Relaxed structures: Mo2TeS3

A uniaxial stress strained Mo2TeS3 along [001]. Positive strain is tensile. Indices refer to the conventional cell of the ordered crystal (Cm). On the hexagonal axes of the simpler crystal in which Te and S aren't told apart, [001] is of the type <10-10>. The atoms and the rest of the lattice relaxed, so that the only stress is the imposed one.

Mo2TeS3 (Cm), +1% uniaxial strain along [001], relaxed in PBE+D3(BJ) (GPAW):
{"group": "Cm", "cell": {"a": 25.869, "b": 3.225, "c": 5.616, "beta": 102.09}, "sites": [["Mo", "2a", 0.1277, 0.5, 0.3006], ["Mo", "2a", 0.1284, 0, 0.7876], ["Mo", "2a", 0.3777, 0, 0.7058], ["Mo", "2a", 0.3778, 0.5, 0.2172], ["S", "2a", 0.0667, 0, 0.4027], ["S", "2a", 0.1868, 0.5, 0.0206], ["S", "2a", 0.1896, 0, 0.5172], ["S", "2a", 0.3166, 0.5, 0.4856], ["S", "2a", 0.4368, 0, 0.1015], ["S", "2a", 0.439, 0.5, 0.6035], ["Te", "2a", 0.0518, 0.5, 0.888], ["Te", "2a", 0.3012, 0, 0.9697]]}

Mo2TeS3 (Cm), +2% uniaxial strain along [001], relaxed in PBE+D3(BJ) (GPAW):
{"group": "Cm", "cell": {"a": 25.834, "b": 3.219, "c": 5.671, "beta": 102.21}, "sites": [["Mo", "2a", 0.1222, 0, 0.7826], ["Mo", "2a", 0.1223, 0.5, 0.2949], ["Mo", "2a", 0.3716, 0.5, 0.2126], ["Mo", "2a", 0.3723, 0, 0.6988], ["S", "2a", 0.061, 0, 0.3975], ["S", "2a", 0.0633, 0.5, 0.8997], ["S", "2a", 0.1834, 0, 0.5154], ["S", "2a", 0.3104, 0.5, 0.4819], ["S", "2a", 0.3133, 0, 0.9785], ["S", "2a", 0.4333, 0.5, 0.5963], ["Te", "2a", 0.1987, 0.5, 0.031], ["Te", "2a", 0.4481, 0, 0.1109]]}

Mo2TeS3 (Cm), +3% uniaxial strain along [001], relaxed in PBE+D3(BJ) (GPAW):
{"group": "Cm", "cell": {"a": 25.8, "b": 3.213, "c": 5.727, "beta": 102.34}, "sites": [["Mo", "2a", 0.1222, 0, 0.7827], ["Mo", "2a", 0.1224, 0.5, 0.296], ["Mo", "2a", 0.3716, 0.5, 0.2124], ["Mo", "2a", 0.3723, 0, 0.6977], ["S", "2a", 0.061, 0, 0.3989], ["S", "2a", 0.0635, 0.5, 0.9014], ["S", "2a", 0.1834, 0, 0.5167], ["S", "2a", 0.3104, 0.5, 0.4807], ["S", "2a", 0.3135, 0, 0.9773], ["S", "2a", 0.4333, 0.5, 0.5948], ["Te", "2a", 0.1986, 0.5, 0.0321], ["Te", "2a", 0.448, 0, 0.1094]]}

Mo2TeS3 (Cm), +3% uniaxial strain along [001], other dimensions held, relaxed in PBE+D3(BJ) (GPAW):
{"group": "Cm", "cell": {"a": 25.944, "b": 3.231, "c": 5.727, "beta": 102.31}, "sites": [["Mo", "2a", 0.1222, 0, 0.7824], ["Mo", "2a", 0.1224, 0.5, 0.2958], ["Mo", "2a", 0.3716, 0.5, 0.2126], ["Mo", "2a", 0.3723, 0, 0.698], ["S", "2a", 0.0614, 0, 0.3983], ["S", "2a", 0.0639, 0.5, 0.9011], ["S", "2a", 0.1829, 0, 0.5158], ["S", "2a", 0.3109, 0.5, 0.4813], ["S", "2a", 0.3139, 0, 0.9784], ["S", "2a", 0.4328, 0.5, 0.5952], ["Te", "2a", 0.1981, 0.5, 0.0314], ["Te", "2a", 0.4476, 0, 0.1097]]}
